Relaxed structures from a DFT study of interstitial Si in BeO (P63mc)

They can include metastable forms and reference structures, such as a clean host or a free molecule. Learned potentials proposed many of the starting structures, and made any amorphous part.

A periodic cell (Be52O52Si, charge -1, net moment 1 μB), relaxed in r2SCAN with forces of up to 0.15 eV/Å left:
105
Lattice="6.7271 6.991 0 -2.6908 9.3213 0 4.0363 2.3303 8.741" pbc="T T T"
Be 0.026 1.516 0.002
Be 2.795 6.231 0.006
Be 5.395 6.246 0.004
Be 0.363 6.436 0.072
Be 5.295 10.621 0.176
Be 3.745 13.282 0.192
O 4.71 12.068 0.379
O 1.326 3.868 1.643
O 3.976 3.889 1.634
O 5.35 6.269 1.647
O -1.351 8.546 1.644
O 4.01 8.528 1.649
O -0.001 10.881 1.63
O 0.04 6.247 1.663
O 2.693 6.22 1.66
O 6.76 8.492 1.652
O 1.362 8.577 1.655
O 2.704 10.911 1.652
O 5.428 10.634 1.815
O 3.827 13.385 1.834
Be 5.293 12.393 1.944
Be 2.666 3.111 2.172
Be 1.32 5.415 2.166
Be 4.04 5.439 2.161
Be -0.022 7.772 2.166
Be 2.681 7.766 2.174
Be 5.376 7.785 2.174
Be 6.77 10.019 2.244
Be -1.325 10.081 2.177
Be 1.355 10.138 2.154
Be 4.015 10.068 2.23
Be 2.621 12.46 2.251
Be 3.992 14.852 2.253
O 2.68 3.111 3.83
O 1.3 5.399 3.777
O 4.051 5.417 3.786
O -0.055 7.761 3.778
O 2.667 7.758 3.831
O 5.386 7.77 3.809
O 8.082 7.769 3.832
O 1.33 10.134 3.783
O 3.998 10.105 3.842
O 5.345 12.423 3.793
O 6.744 10.066 3.874
O 2.65 12.419 3.879
O 4.015 14.807 3.885
Be 2.666 6.125 4.234
Be 1.252 8.585 4.234
Be 4.067 8.568 4.321
Be 5.375 10.89 4.335
Be 4.027 13.207 4.341
Be 6.681 13.189 4.304
Be 1.334 3.868 4.372
Be 4.02 3.884 4.387
Be 5.355 6.228 4.38
Be 6.731 8.533 4.383
Be -0.004 10.885 4.369
Be 2.67 10.87 4.386
Be 5.36 15.547 4.378
O 2.638 6.06 5.798
O 1.179 8.595 5.799
O 4.119 8.595 5.895
O 4.029 3.882 6.027
O 5.334 6.223 6.024
Be 2.504 7.669 6.002
O 6.74 8.54 6.014
O 9.421 8.551 6.016
O 8.063 10.846 6.006
O 2.68 10.859 6.03
O 5.395 10.901 5.997
O 4.023 13.207 6.011
O 6.715 13.214 5.979
O 5.329 15.548 6.012
Be 4.056 10.112 6.55
Be 6.722 10.096 6.536
Be 5.385 12.449 6.537
Be 8.055 12.405 6.511
Be 3.993 14.761 6.542
Be 6.685 14.776 6.512
Be 2.69 3.103 6.551
Be 3.972 5.465 6.555
Be 5.383 7.778 6.561
Be 8.077 7.776 6.552
Be 1.349 10.046 6.553
Be 2.682 12.424 6.55
Si 2.957 7.935 7.847
O 4.01 5.383 8.229
O 6.672 5.436 8.188
O 5.601 7.782 8.214
O 8.125 7.785 8.206
O 6.75 10.098 8.199
O 9.425 10.097 8.204
O 4.182 10.299 8.209
O 8.037 12.328 8.162
O 2.698 12.418 8.195
O 5.425 12.51 8.195
O 6.6 14.812 8.159
O 8.047 17.105 8.233
Be 5.343 6.238 8.733
Be 8.063 10.839 8.724
Be 2.727 10.855 8.732
Be 5.467 10.994 8.738
Be 4.037 13.216 8.717
Be 6.78 13.274 8.727
Be 5.297 15.546 8.713

A periodic cell (Be52O52Si, charge -3, net moment 1 μB), relaxed in r2SCAN with forces of up to 0.19 eV/Å left:
105
Lattice="6.7271 6.991 0 -2.6908 9.3213 0 4.0363 2.3303 8.741" pbc="T T T"
Be 4.013 8.555 0.034
Be 5.498 10.517 0.018
Be 1.249 13.214 0.019
Be 0.293 6.29 0.091
O 3.327 13.718 1.415
Be 5.57 12.204 1.522
O 1.315 3.863 1.629
O 3.806 3.912 1.603
O 2.699 6.229 1.628
O 5.293 6.461 1.612
O -1.341 8.498 1.603
O 6.812 8.469 1.625
O 1.339 8.556 1.625
O 3.984 8.561 1.626
O 5.543 10.507 1.56
O -0.004 10.853 1.607
O 2.662 10.913 1.565
O 0.149 6.219 1.695
Be 2.654 3.084 2.15
Be 4.078 5.42 2.099
Be 2.71 7.799 2.135
Be 5.333 7.899 2.149
Be -1.304 10.043 2.135
Be 1.375 10.132 2.105
Be 3.917 14.911 2.104
Be 1.413 5.405 2.194
Be 0.003 7.744 2.167
Be 6.815 9.984 2.194
Be 2.885 12.447 2.153
Be 4.128 10.57 2.285
O 4.459 12.197 2.529
O 4.06 14.734 3.743
O 2.664 3.095 3.812
O 1.391 5.413 3.815
O 4.082 5.426 3.763
O 8.093 7.738 3.794
O 0.008 7.755 3.792
O 2.704 7.77 3.792
O 5.415 7.782 3.8
O 1.353 10.121 3.761
O 6.755 10.073 3.839
Be 4.192 13.025 3.846
O 4.057 10.129 3.858
O 2.61 12.418 3.851
Be 4.04 3.874 4.329
Be 2.744 6.18 4.271
Be 5.42 6.18 4.31
Be 6.753 8.523 4.349
Be 1.331 8.582 4.261
Be 4.075 8.573 4.275
Be 0.004 10.873 4.318
Be 5.377 15.493 4.327
Be 1.353 3.875 4.366
Be 2.691 10.898 4.357
Be 6.832 13.231 4.441
Be 5.425 10.858 4.451
O 5.525 12.428 4.466
O 1.303 8.625 5.843
O 2.752 6.144 5.866
O 4.095 8.548 5.888
O 4.032 3.86 5.978
O 5.399 6.216 5.961
O 6.758 8.527 5.99
O 9.403 8.564 5.955
O 2.716 10.866 5.996
O 8.072 10.876 6
O 5.373 15.536 5.961
O 5.406 10.765 6.087
O 6.894 13.298 6.082
Be 2.699 7.761 6.215
Be 5.393 12.466 6.2
O 3.998 13.229 6.151
Be 2.694 3.119 6.524
Be 4.075 5.411 6.485
Be 5.392 7.758 6.504
Be 8.085 7.755 6.519
Be 1.347 10.131 6.487
Be 4.051 10.055 6.546
Be 2.727 12.432 6.531
Be 4.038 14.73 6.535
Be 6.749 14.806 6.534
Be 6.749 10.079 6.569
Be 8.139 12.45 6.55
O 4.143 5.292 8.118
O 6.544 14.795 8.124
O 7.989 17.286 8.086
O 6.688 5.447 8.18
Si 2.572 7.792 8.202
O 5.503 7.764 8.166
O 8.09 7.802 8.168
O 4.092 10.106 8.199
O 6.746 10.085 8.202
O 9.404 10.157 8.165
O 2.721 12.367 8.194
O 5.415 12.43 8.19
O 8.082 12.374 8.168
Be 4.07 13.186 8.65
Be 4.102 3.798 8.711
Be 5.375 6.193 8.712
Be 6.791 8.55 8.732
Be 9.38 8.649 8.729
Be 2.686 10.824 8.698
Be 5.414 10.936 8.698
Be 6.718 13.241 8.673
Be 7.685 15.811 8.738
